Relaxed structures: CoNiB

In CoNiB, every Ni atom was replaced by Pd or Pt. Each began in the structure of CoNiB, and the atoms and the lattice relaxed within its symmetry.

CoPdB (Fmmm), spin-polarized, unstable to distortion according to a learned potential, relaxed in PBEsol (GPAW):
{"group": "Fmmm", "cell": {"a": 4.55, "b": 7.263, "c": 7.361}, "sites": [["B", "8f", 0.25, 0.25, 0.25], ["Co", "8i", 0, 0, 0.3272], ["Pd", "8h", 0, 0.1728, 0]]}

CoPdB (Fmmm), held on the lattice of CoNiB, spin-polarized, relaxed in PBEsol (GPAW):
{"group": "Fmmm", "cell": {"a": 4.16, "b": 6.951, "c": 7.001}, "sites": [["B", "8f", 0.25, 0.25, 0.25], ["Co", "8i", 0, 0, 0.3323], ["Pd", "8h", 0, 0.1669, 0]]}
